Relaxed structures: Al5P3As2

Films of Al5P3As2 with (100) faces were cut to different thicknesses. Each has the bulk's composition, and bare surfaces. Indices refer to the conventional cell of the ordered crystal (Imm2). On the cubic axes of the simpler crystal in which P and As aren't told apart, (100) is of the type {110}. The in-plane lattice was held at the bulk's, and all atoms relaxed.

Al5P3As2 (Imm2), relaxed in PBEsol (GPAW):
{"group": "Imm2", "cell": {"a": 3.932, "b": 19.648, "c": 5.554}, "sites": [["Al", "2a", 0, 0, 0.9933], ["Al", "4d", 0, 0.2034, 0.9931], ["Al", "4d", 0, 0.4001, 0.01], ["As", "4d", 0, 0.1015, 0.2493], ["P", "2b", 0, 0.5, 0.2512], ["P", "4d", 0, 0.2999, 0.2502]]}

The (100) surface of Al5P3As2 (Imm2), 3.9 Å film, relaxed in PBEsol (GPAW):
20
Lattice="5.5543 0 0 0 19.6475 0 0 0 14.9646" pbc="T T F"
As 1.626 7.818 6.105
As 1.626 11.83 6.105
P 1.623 3.879 6.398
P 1.623 15.769 6.398
P 1.622 0 6.475
Al 2.561 9.824 7.115
Al 2.552 5.857 7.208
Al 2.552 13.791 7.208
Al 2.521 1.957 7.374
Al 2.521 17.69 7.374
Al 5.298 7.866 7.591
Al 5.298 11.781 7.591
Al 5.338 0 7.849
Al 5.329 3.967 7.757
Al 5.329 15.681 7.757
P 4.399 9.824 8.49
P 4.401 5.945 8.566
P 4.401 13.702 8.566
As 4.403 2.006 8.86
As 4.403 17.641 8.86

The (100) surface of Al5P3As2 (Imm2), 5.9 Å film, relaxed in PBEsol (GPAW):
30
Lattice="5.5543 0 0 0 19.6475 0 0 0 16.9292" pbc="T T F"
As 1.366 7.833 6.237
As 1.366 11.814 6.237
P 1.372 0 6.32
P 1.389 3.927 6.342
P 1.389 15.721 6.342
Al 2.512 1.955 6.871
Al 2.589 5.843 6.897
Al 2.592 9.824 6.893
Al 2.589 13.804 6.897
Al 2.512 17.692 6.871
Al 0.299 0 8.465
As 4.373 1.984 8.465
Al 0.274 3.989 8.465
P 4.369 5.901 8.465
Al 0.214 7.859 8.465
P 4.369 9.824 8.465
Al 0.214 11.789 8.465
P 4.369 13.747 8.465
Al 0.274 15.659 8.465
As 4.373 17.664 8.465
Al 2.589 5.843 10.032
Al 2.592 9.824 10.036
Al 2.589 13.804 10.032
Al 2.512 1.955 10.059
Al 2.512 17.692 10.059
P 1.372 0 10.609
P 1.389 3.927 10.588
P 1.389 15.721 10.588
As 1.366 7.833 10.693
As 1.366 11.814 10.693

The (100) surface of Al5P3As2 (Imm2), 7.9 Å film, relaxed in PBEsol (GPAW):
40
Lattice="5.5543 0 0 0 19.6475 0 0 0 18.8938" pbc="T T F"
As 1.376 7.822 6.175
As 1.376 11.826 6.175
P 1.386 3.914 6.348
P 1.386 15.734 6.348
P 1.368 0 6.351
Al 2.458 1.952 7.009
Al 2.517 5.84 7.008
Al 2.5 9.824 6.98
Al 2.517 13.807 7.008
Al 2.458 17.695 7.009
Al 0.101 7.855 8.281
Al 0.101 11.792 8.281
Al 0.206 0 8.401
Al 0.182 3.979 8.372
Al 0.182 15.668 8.372
P 4.31 5.892 8.512
P 4.308 9.824 8.471
P 4.31 13.755 8.512
As 4.309 1.981 8.561
As 4.309 17.667 8.561
As 1.532 7.843 10.333
As 1.532 11.805 10.333
P 1.531 0 10.423
P 1.533 3.932 10.382
P 1.533 15.716 10.382
Al 2.959 5.844 10.522
Al 2.984 9.824 10.493
Al 2.959 13.803 10.522
Al 2.878 1.968 10.613
Al 2.878 17.679 10.613
Al 5.277 0 11.914
Al 5.294 3.984 11.886
Al 5.235 7.871 11.885
Al 5.235 11.776 11.885
Al 5.294 15.664 11.886
P 4.163 5.91 12.546
P 4.145 9.824 12.543
P 4.163 13.738 12.546
As 4.153 2.002 12.719
As 4.153 17.645 12.719
